Relaxed structures: Ga2O3

In Ga2O3, every Ga atom was replaced by Sc, In or Lu. Each began in the structure of Ga2O3, and the atoms and the lattice relaxed within its symmetry.

In2O3 (R-3c), relaxed in PBE (SIESTA):
{"group": "R-3c", "cell": {"a": 5.623, "c": 14.796}, "sites": [["In", "12c", 0, 0, 0.1418], ["O", "18e", 0, 0.2946, 0.25]]}

Lu2O3 (R-3c), relaxed in PBEsol (VASP):
{"group": "R-3c", "cell": {"a": 5.624, "c": 14.786}, "sites": [["Lu", "12c", 0, 0, 0.1423], ["O", "18e", 0, 0.2938, 0.75]]}

Lu2O3 (R-3c), relaxed in PBE (SIESTA):
{"group": "R-3c", "cell": {"a": 5.69, "c": 15.01}, "sites": [["Lu", "12c", 0, 0, 0.1423], ["O", "18e", 0, 0.2941, 0.75]]}

Sc2O3 (R-3c), held on the lattice of Ga2O3, relaxed in PBEsol (VASP):
{"group": "R-3c", "cell": {"a": 5.006, "c": 13.459}, "sites": [["O", "18e", 0, 0.2966, 0.75], ["Sc", "12c", 0, 0, 0.1423]]}

Sc2O3 (R-3c), held on the lattice of Ga2O3, relaxed in PBE (SIESTA):
{"group": "R-3c", "cell": {"a": 5.095, "c": 13.643}, "sites": [["O", "18e", 0, 0.2976, 0.25], ["Sc", "12c", 0, 0, 0.1424]]}
